Relaxed structures: Au6CdBi

In Au6CdBi, every Bi atom was replaced by As, Sb or Pb. Each began in the structure of Au6CdBi, and the atoms and the lattice relaxed within its symmetry.

Au6CdBi (Pmm2), relaxed in MS-PBEl (VASP):
{"group": "Pmm2", "cell": {"a": 4.712, "b": 6.148, "c": 5.222}, "sites": [["Au", "1a", 0, 0, 0], ["Au", "1d", 0.5, 0.5, 0.385], ["Au", "2g", 0, 0.2658, 0.5528], ["Au", "2h", 0.5, 0.2636, 0.8798], ["Bi", "1c", 0.5, 0, 0.3696], ["Cd", "1b", 0, 0.5, 0.0584]]}

Au6CdBi (Pmm2), relaxed in r2SCAN (our DFT code):
{"group": "Pmm2", "cell": {"a": 4.716, "b": 6.267, "c": 5.241}, "sites": [["Au", "1a", 0, 0, 0.9987], ["Au", "1d", 0.5, 0.5, 0.3812], ["Au", "2g", 0, 0.2684, 0.5532], ["Au", "2h", 0.5, 0.2656, 0.8814], ["Bi", "1c", 0.5, 0, 0.3709], ["Cd", "1b", 0, 0.5, 0.0583]]}

Au6CdBi (Pmm2), relaxed in HSE06 (our DFT code):
{"group": "Pmm2", "cell": {"a": 4.74, "b": 6.263, "c": 5.209}, "sites": [["Au", "1a", 0, 0, 0.0043], ["Au", "1d", 0.5, 0.5, 0.38], ["Au", "2g", 0, 0.2657, 0.5496], ["Au", "2h", 0.5, 0.2633, 0.8815], ["Bi", "1c", 0.5, 0, 0.3786], ["Cd", "1b", 0, 0.5, 0.0531]]}

Au6CdAs (Pmm2), unstable to distortion according to a learned potential, relaxed in MS-PBEl (VASP):
{"group": "Pmm2", "cell": {"a": 4.734, "b": 5.83, "c": 5.085}, "sites": [["As", "1c", 0.5, 0, 0.3552], ["Au", "1a", 0, 0, 0.0433], ["Au", "1d", 0.5, 0.5, 0.3874], ["Au", "2g", 0, 0.2466, 0.5446], ["Au", "2h", 0.5, 0.2493, 0.8782], ["Cd", "1b", 0, 0.5, 0.0466]]}

Au6CdAs (Pmm2), unstable to distortion according to a learned potential, relaxed in r2SCAN (our DFT code):
{"group": "Pmm2", "cell": {"a": 4.775, "b": 5.871, "c": 5.15}, "sites": [["As", "1c", 0.5, 0, 0.333], ["Au", "1a", 0, 0, 0.0419], ["Au", "1d", 0.5, 0.5, 0.393], ["Au", "2g", 0, 0.248, 0.5483], ["Au", "2h", 0.5, 0.2532, 0.881], ["Cd", "1b", 0, 0.5, 0.0519]]}

Au6CdSb (Pmm2), relaxed in MS-PBEl (VASP):
{"group": "Pmm2", "cell": {"a": 4.745, "b": 5.99, "c": 5.143}, "sites": [["Au", "1a", 0, 0, 0.0283], ["Au", "1d", 0.5, 0.5, 0.3822], ["Au", "2g", 0, 0.2538, 0.5457], ["Au", "2h", 0.5, 0.2561, 0.8787], ["Cd", "1b", 0, 0.5, 0.0473], ["Sb", "1c", 0.5, 0, 0.3717]]}

Au6CdSb (Pmm2), relaxed in r2SCAN (our DFT code):
{"group": "Pmm2", "cell": {"a": 4.739, "b": 6.076, "c": 5.209}, "sites": [["Au", "1a", 0, 0, 0.0253], ["Au", "1d", 0.5, 0.5, 0.3796], ["Au", "2g", 0, 0.2563, 0.5481], ["Au", "2h", 0.5, 0.258, 0.8793], ["Cd", "1b", 0, 0.5, 0.0494], ["Sb", "1c", 0.5, 0, 0.3692]]}

Au6CdPb (Pmm2), relaxed in MS-PBEl (VASP):
{"group": "Pmm2", "cell": {"a": 4.745, "b": 6.04, "c": 5.25}, "sites": [["Au", "1a", 0, 0, 0.9991], ["Au", "1d", 0.5, 0.5, 0.3867], ["Au", "2g", 0, 0.2631, 0.5505], ["Au", "2h", 0.5, 0.2626, 0.881], ["Cd", "1b", 0, 0.5, 0.0589], ["Pb", "1c", 0.5, 0, 0.3708]]}

Au6CdPb (Pmm2), relaxed in r2SCAN (our DFT code):
{"group": "Pmm2", "cell": {"a": 4.708, "b": 6.228, "c": 5.28}, "sites": [["Au", "1a", 0, 0, 0.9912], ["Au", "1d", 0.5, 0.5, 0.3825], ["Au", "2g", 0, 0.2683, 0.5519], ["Au", "2h", 0.5, 0.2657, 0.8834], ["Cd", "1b", 0, 0.5, 0.0609], ["Pb", "1c", 0.5, 0, 0.373]]}

Au6CdPb (Pmm2), relaxed in HSE06 (our DFT code):
{"group": "Pmm2", "cell": {"a": 4.737, "b": 6.227, "c": 5.234}, "sites": [["Au", "1a", 0, 0, 0.0019], ["Au", "1d", 0.5, 0.5, 0.3815], ["Au", "2g", 0, 0.2666, 0.5506], ["Au", "2h", 0.5, 0.264, 0.8812], ["Cd", "1b", 0, 0.5, 0.0556], ["Pb", "1c", 0.5, 0, 0.3758]]}
